Orthorhombic NaLiCdSiO4 from first principles

This crystal was derived from Li2CdSnO4 (Pmm2; itself made from LiMnO2 by substitution) by replacing Sn by Hf, then replacing Hf by Si, then replacing 50% of the Li by Na in an ordered pattern.

The geometry is from PBEsol (VASP, 520 eV cutoff) under symmetry constraints. Single-point runs followed with the hybrid PBE0@PBE (GPAW). Values from the machine-learned potential MACE-MPA-0 follow a separate relaxation.

Computing times, on virtual CPUs of a shared server
Method | k-points | One run
PBEsol (VASP) | 10×8×4 | not given
SCAN (GPAW) | 10×8×4 | 3.7 min on 6 CPUs
PBE0@PBE (GPAW) | 5×4×2 | 4.2 min on 2 CPUs
MACE-MPA-0 | n/a | under 1 s on 1 CPU
One run is the wall time to compute the 8-atom cell from scratch, at fixed geometry with those k-points, plus any analysis of its bands, orbitals and charges, which differs between methods.

A machine-learned potential finds that this structure, once disturbed, distorts and gains at least 104 meV per atom.

Property | PBEsol | PBE0@PBE | MACE-MPA-0
Band gap (eV) | 0.36 | 2.62 | n/a
Formation energy (eV/atom) | −1.823 | n/a | −1.853
Volume per atom (Å³) | 10.92 | n/a | 11.24
Harmonic-mean electron mass (m_e) | 0.276 | n/a | n/a

In PBEsol the gap is nearly direct; the valence edge is mainly O p. In ABINIT, PBEsol gives a band gap of 0.44 eV.

At 0 K, PBEsol finds it unstable, with imaginary vibration at the zone centre (down to 78i cm⁻¹).

data_NaLiCdSiO4
_symmetry_space_group_name_H-M 'Pmm2'
_symmetry_Int_Tables_number 25
_cell_length_a 2.876
_cell_length_b 3.652
_cell_length_c 8.317
_cell_angle_alpha 90
_cell_angle_beta 90
_cell_angle_gamma 90
loop_
_atom_site_label
_atom_site_fract_x
_atom_site_fract_y
_atom_site_fract_z
Na1 0.5 0.5 0.4634
Li1 0 0 0.6907
O1 0.5 0 0.3357
O2 0 0.5 0.9839
O3 0.5 0 0.8351
O4 0 0.5 0.6969
Cd1 0 0 0.1491
Si1 0.5 0.5 0.8453